Relaxed structures: Cd3Zn3SeTe5

In Cd3Zn3SeTe5, every Cd atom was replaced by Mg, Hg or Pb. Each began in the structure of Cd3Zn3SeTe5, and the atoms and the lattice relaxed within its symmetry.

Cd3Zn3SeTe5 (P3m1), relaxed in LDA (SIESTA):
{"group": "P3m1", "cell": {"a": 4.364, "c": 21.641}, "sites": [["Cd", "1a", 0, 0, 0.1632], ["Cd", "1c", "2/3", "1/3", 0.3419], ["Cd", "1c", "2/3", "1/3", 0.9845], ["Se", "1a", 0, 0, 0.7036], ["Te", "1a", 0, 0, 0.0353], ["Te", "1a", 0, 0, 0.3925], ["Te", "1c", "2/3", "1/3", 0.2139], ["Te", "1c", "2/3", "1/3", 0.5528], ["Te", "1c", "2/3", "1/3", 0.8562], ["Zn", "1a", 0, 0, 0.5142], ["Zn", "1a", 0, 0, 0.8171], ["Zn", "1c", "2/3", "1/3", 0.675]]}

Mg3Zn3SeTe5 (P3m1), relaxed in PBEsol (GPAW):
{"group": "P3m1", "cell": {"a": 4.338, "c": 21.691}, "sites": [["Mg", "1a", 0, 0, 0.1638], ["Mg", "1c", "2/3", "1/3", 0.3421], ["Mg", "1c", "2/3", "1/3", 0.9855], ["Se", "1a", 0, 0, 0.7037], ["Te", "1a", 0, 0, 0.036], ["Te", "1a", 0, 0, 0.3921], ["Te", "1c", "2/3", "1/3", 0.2142], ["Te", "1c", "2/3", "1/3", 0.5522], ["Te", "1c", "2/3", "1/3", 0.857], ["Zn", "1a", 0, 0, 0.513], ["Zn", "1a", 0, 0, 0.8167], ["Zn", "1c", "2/3", "1/3", 0.6736]]}

Mg3Zn3SeTe5 (P3m1), relaxed in LDA (SIESTA):
{"group": "P3m1", "cell": {"a": 4.345, "c": 21.599}, "sites": [["Mg", "1a", 0, 0, 0.164], ["Mg", "1c", "2/3", "1/3", 0.3419], ["Mg", "1c", "2/3", "1/3", 0.9862], ["Se", "1a", 0, 0, 0.7035], ["Te", "1a", 0, 0, 0.0359], ["Te", "1a", 0, 0, 0.3908], ["Te", "1c", "2/3", "1/3", 0.2137], ["Te", "1c", "2/3", "1/3", 0.5521], ["Te", "1c", "2/3", "1/3", 0.8576], ["Zn", "1a", 0, 0, 0.5126], ["Zn", "1a", 0, 0, 0.8171], ["Zn", "1c", "2/3", "1/3", 0.6745]]}

Hg3Zn3SeTe5 (P3m1), relaxed in r2SCAN (VASP):
{"group": "P3m1", "cell": {"a": 4.421, "c": 21.977}, "sites": [["Hg", "1a", 0, 0, 0.1627], ["Hg", "1c", "2/3", "1/3", 0.3425], ["Hg", "1c", "2/3", "1/3", 0.9825], ["Se", "1a", 0, 0, 0.704], ["Te", "1a", 0, 0, 0.0351], ["Te", "1a", 0, 0, 0.3949], ["Te", "1c", "2/3", "1/3", 0.215], ["Te", "1c", "2/3", "1/3", 0.5534], ["Te", "1c", "2/3", "1/3", 0.8546], ["Zn", "1a", 0, 0, 0.5154], ["Zn", "1a", 0, 0, 0.8161], ["Zn", "1c", "2/3", "1/3", 0.674]]}

Hg3Zn3SeTe5 (P3m1), relaxed in PBEsol (GPAW):
{"group": "P3m1", "cell": {"a": 4.383, "c": 21.759}, "sites": [["Hg", "1a", 0, 0, 0.1627], ["Hg", "1c", "2/3", "1/3", 0.3426], ["Hg", "1c", "2/3", "1/3", 0.9826], ["Se", "1a", 0, 0, 0.7036], ["Te", "1a", 0, 0, 0.035], ["Te", "1a", 0, 0, 0.3947], ["Te", "1c", "2/3", "1/3", 0.2149], ["Te", "1c", "2/3", "1/3", 0.5532], ["Te", "1c", "2/3", "1/3", 0.8546], ["Zn", "1a", 0, 0, 0.5154], ["Zn", "1a", 0, 0, 0.8163], ["Zn", "1c", "2/3", "1/3", 0.6743]]}

Hg3Zn3SeTe5 (P3m1), relaxed in LDA (SIESTA):
{"group": "P3m1", "cell": {"a": 4.389, "c": 21.741}, "sites": [["Hg", "1a", 0, 0, 0.1629], ["Hg", "1c", "2/3", "1/3", 0.343], ["Hg", "1c", "2/3", "1/3", 0.9825], ["Se", "1a", 0, 0, 0.703], ["Te", "1a", 0, 0, 0.0347], ["Te", "1a", 0, 0, 0.3944], ["Te", "1c", "2/3", "1/3", 0.2148], ["Te", "1c", "2/3", "1/3", 0.5534], ["Te", "1c", "2/3", "1/3", 0.8544], ["Zn", "1a", 0, 0, 0.516], ["Zn", "1a", 0, 0, 0.8157], ["Zn", "1c", "2/3", "1/3", 0.6751]]}

Pb3Zn3SeTe5 (P3m1), unstable to distortion according to a learned potential, relaxed in PBEsol (GPAW):
{"group": "P3m1", "cell": {"a": 4.275, "c": 25.55}, "sites": [["Pb", "1a", 0, 0, 0.1608], ["Pb", "1c", "2/3", "1/3", 0.3618], ["Pb", "1c", "2/3", "1/3", 0.9605], ["Se", "1a", 0, 0, 0.6937], ["Te", "1a", 0, 0, 0.0278], ["Te", "1a", 0, 0, 0.4284], ["Te", "1c", "2/3", "1/3", 0.2276], ["Te", "1c", "2/3", "1/3", 0.5653], ["Te", "1c", "2/3", "1/3", 0.8258], ["Zn", "1a", 0, 0, 0.5338], ["Zn", "1a", 0, 0, 0.7923], ["Zn", "1c", "2/3", "1/3", 0.6723]]}

Pb3Zn3SeTe5 (P3m1), unstable to distortion according to a learned potential, relaxed in LDA (SIESTA):
{"group": "P3m1", "cell": {"a": 4.283, "c": 25.353}, "sites": [["Pb", "1a", 0, 0, 0.1595], ["Pb", "1c", "2/3", "1/3", 0.3596], ["Pb", "1c", "2/3", "1/3", 0.9603], ["Se", "1a", 0, 0, 0.6946], ["Te", "1a", 0, 0, 0.0283], ["Te", "1a", 0, 0, 0.4269], ["Te", "1c", "2/3", "1/3", 0.227], ["Te", "1c", "2/3", "1/3", 0.5659], ["Te", "1c", "2/3", "1/3", 0.8281], ["Zn", "1a", 0, 0, 0.5335], ["Zn", "1a", 0, 0, 0.7932], ["Zn", "1c", "2/3", "1/3", 0.6733]]}

Pb3Zn3SeTe5 (P3m1), held on the lattice of Cd3Zn3SeTe5, relaxed in r2SCAN (VASP):
{"group": "P3m1", "cell": {"a": 4.412, "c": 21.965}, "sites": [["Pb", "1a", 0, 0, 0.1582], ["Pb", "1c", "2/3", "1/3", 0.3613], ["Pb", "1c", "2/3", "1/3", 0.9556], ["Se", "1a", 0, 0, 0.6901], ["Te", "1a", 0, 0, 0.0228], ["Te", "1a", 0, 0, 0.427], ["Te", "1c", "2/3", "1/3", 0.2247], ["Te", "1c", "2/3", "1/3", 0.5649], ["Te", "1c", "2/3", "1/3", 0.8183], ["Zn", "1a", 0, 0, 0.5449], ["Zn", "1a", 0, 0, 0.7987], ["Zn", "1c", "2/3", "1/3", 0.6837]]}

Pb3Zn3SeTe5 (P3m1), held on the lattice of Cd3Zn3SeTe5, relaxed in PBEsol (GPAW):
{"group": "P3m1", "cell": {"a": 4.365, "c": 21.696}, "sites": [["Pb", "1a", 0, 0, 0.1578], ["Pb", "1c", "2/3", "1/3", 0.3615], ["Pb", "1c", "2/3", "1/3", 0.9544], ["Se", "1a", 0, 0, 0.6885], ["Te", "1a", 0, 0, 0.0225], ["Te", "1a", 0, 0, 0.428], ["Te", "1c", "2/3", "1/3", 0.225], ["Te", "1c", "2/3", "1/3", 0.565], ["Te", "1c", "2/3", "1/3", 0.8171], ["Zn", "1a", 0, 0, 0.5466], ["Zn", "1a", 0, 0, 0.7987], ["Zn", "1c", "2/3", "1/3", 0.6848]]}

Pb3Zn3SeTe5 (P3m1), held on the lattice of Cd3Zn3SeTe5, relaxed in LDA (SIESTA):
{"group": "P3m1", "cell": {"a": 4.366, "c": 21.631}, "sites": [["Pb", "1a", 0, 0, 0.1579], ["Pb", "1c", "2/3", "1/3", 0.362], ["Pb", "1c", "2/3", "1/3", 0.9541], ["Se", "1a", 0, 0, 0.6863], ["Te", "1a", 0, 0, 0.0225], ["Te", "1a", 0, 0, 0.4287], ["Te", "1c", "2/3", "1/3", 0.2255], ["Te", "1c", "2/3", "1/3", 0.5646], ["Te", "1c", "2/3", "1/3", 0.8169], ["Zn", "1a", 0, 0, 0.5492], ["Zn", "1a", 0, 0, 0.797], ["Zn", "1c", "2/3", "1/3", 0.6853]]}
